Relaxed structures: Pt4S2Se3Te3

In Pt4S2Se3Te3, one Te atom in 9 (site 2 of 3) was replaced by P, As or Sb. All runs used one cell of 36 atoms, in which the atoms and the lattice relaxed.

Pt4S2Se3Te3 (P3m1), relaxed in PBE+D3(BJ) (VASP):
{"group": "P3m1", "cell": {"a": 3.839, "c": 19.295}, "sites": [["Pt", "1a", 0, 0, 0.0055], ["Pt", "1a", 0, 0, 0.2478], ["Pt", "1a", 0, 0, 0.4807], ["Pt", "1a", 0, 0, 0.7593], ["S", "1c", "2/3", "1/3", 0.4206], ["S", "1c", "2/3", "1/3", 0.9481], ["Se", "1b", "1/3", "2/3", 0.0696], ["Se", "1b", "1/3", "2/3", 0.3124], ["Se", "1c", "2/3", "1/3", 0.1835], ["Te", "1b", "1/3", "2/3", 0.5532], ["Te", "1b", "1/3", "2/3", 0.8359], ["Te", "1c", "2/3", "1/3", 0.6833]]}

Pt4S2Se3Te3 (P3m1), relaxed in r2SCAN+rVV10 (VASP) (doubtful: it relaxed to a cell whose proportions differ from the given one's by over 8%):
{"group": "P3m1", "cell": {"a": 3.805, "c": 21.175}, "sites": [["Pt", "1a", 0, 0, 0.0085], ["Pt", "1a", 0, 0, 0.2449], ["Pt", "1a", 0, 0, 0.4701], ["Pt", "1a", 0, 0, 0.771], ["S", "1c", "2/3", "1/3", 0.4145], ["S", "1c", "2/3", "1/3", 0.9553], ["Se", "1b", "1/3", "2/3", 0.0676], ["Se", "1b", "1/3", "2/3", 0.3045], ["Se", "1c", "2/3", "1/3", 0.1855], ["Te", "1b", "1/3", "2/3", 0.5378], ["Te", "1b", "1/3", "2/3", 0.8405], ["Te", "1c", "2/3", "1/3", 0.6998]]}

P substituting for Te (site 2 of 3) in Pt4S2Se3Te3 (P3m1), 1 in 9, relaxed in PBE+D3(BJ) (VASP):
{"group": "P31m", "cell": {"a": 6.613, "c": 19.24}, "sites": [["P", "1a", 0, 0, 0.5422], ["Pt", "3c", 0, 0.6634, 0.7557], ["Pt", "3c", 0, 0.6666, 0.2501], ["Pt", "3c", 0, 0.6666, 0.0047], ["Pt", "3c", 0, 0.6813, 0.4854], ["S", "3c", 0, 0.3311, 0.4247], ["S", "3c", 0, 0.3333, 0.9468], ["Se", "1a", 0, 0, 0.0693], ["Se", "1a", 0, 0, 0.3152], ["Se", "2b", "1/3", "2/3", 0.0695], ["Se", "2b", "1/3", "2/3", 0.3156], ["Se", "3c", 0, 0.3327, 0.1852], ["Te", "1a", 0, 0, 0.8318], ["Te", "2b", "1/3", "2/3", 0.5557], ["Te", "2b", "1/3", "2/3", 0.8333], ["Te", "3c", 0, 0.3279, 0.6785]]}

As substituting for Te (site 2 of 3) in Pt4S2Se3Te3 (P3m1), 1 in 9, relaxed in PBE+D3(BJ) (VASP):
{"group": "P31m", "cell": {"a": 6.628, "c": 19.218}, "sites": [["As", "1a", 0, 0, 0.4514], ["Pt", "3c", 0, 0.3249, 0.5159], ["Pt", "3c", 0, 0.3335, 0.9952], ["Pt", "3c", 0, 0.3337, 0.7505], ["Pt", "3c", 0, 0.3356, 0.2436], ["S", "3c", 0, 0.6671, 0.053], ["S", "3c", 0, 0.6731, 0.5762], ["Se", "1a", 0, 0, 0.6854], ["Se", "1a", 0, 0, 0.9307], ["Se", "2b", "1/3", "2/3", 0.6853], ["Se", "2b", "1/3", "2/3", 0.9306], ["Se", "3c", 0, 0.6677, 0.8151], ["Te", "1a", 0, 0, 0.1674], ["Te", "2b", "1/3", "2/3", 0.1663], ["Te", "2b", "1/3", "2/3", 0.4452], ["Te", "3c", 0, 0.6713, 0.3205]]}

Sb substituting for Te (site 2 of 3) in Pt4S2Se3Te3 (P3m1), 1 in 9, relaxed in PBE+D3(BJ) (VASP):
{"group": "P31m", "cell": {"a": 6.651, "c": 19.254}, "sites": [["Pt", "3c", 0, 0.6661, 0.2484], ["Pt", "3c", 0, 0.6667, 0.0052], ["Pt", "3c", 0, 0.6667, 0.7582], ["Pt", "3c", 0, 0.669, 0.4816], ["S", "3c", 0, 0.3213, 0.4216], ["S", "3c", 0, 0.3327, 0.9479], ["Sb", "1a", 0, 0, 0.5552], ["Se", "1a", 0, 0, 0.0696], ["Se", "1a", 0, 0, 0.3131], ["Se", "2b", "1/3", "2/3", 0.0693], ["Se", "2b", "1/3", "2/3", 0.313], ["Se", "3c", 0, 0.3318, 0.1842], ["Te", "1a", 0, 0, 0.8349], ["Te", "2b", "1/3", "2/3", 0.553], ["Te", "2b", "1/3", "2/3", 0.8347], ["Te", "3c", 0, 0.3314, 0.682]]}

Sb substituting for Te (site 2 of 3) in Pt4S2Se3Te3 (P3m1), 1 in 9, relaxed in r2SCAN+rVV10 (VASP):
{"group": "P31m", "cell": {"a": 6.632, "c": 20.325}, "sites": [["Pt", "3c", 0, 0.3303, 0.5188], ["Pt", "3c", 0, 0.3332, 0.2431], ["Pt", "3c", 0, 0.3333, 0.9935], ["Pt", "3c", 0, 0.3338, 0.7505], ["S", "3c", 0, 0.6671, 0.0484], ["S", "3c", 0, 0.6801, 0.5765], ["Sb", "1a", 0, 0, 0.4491], ["Se", "1a", 0, 0, 0.6888], ["Se", "1a", 0, 0, 0.9325], ["Se", "2b", "1/3", "2/3", 0.6889], ["Se", "2b", "1/3", "2/3", 0.9327], ["Se", "3c", 0, 0.6681, 0.8116], ["Te", "1a", 0, 0, 0.1704], ["Te", "2b", "1/3", "2/3", 0.1706], ["Te", "2b", "1/3", "2/3", 0.4511], ["Te", "3c", 0, 0.668, 0.3151]]}
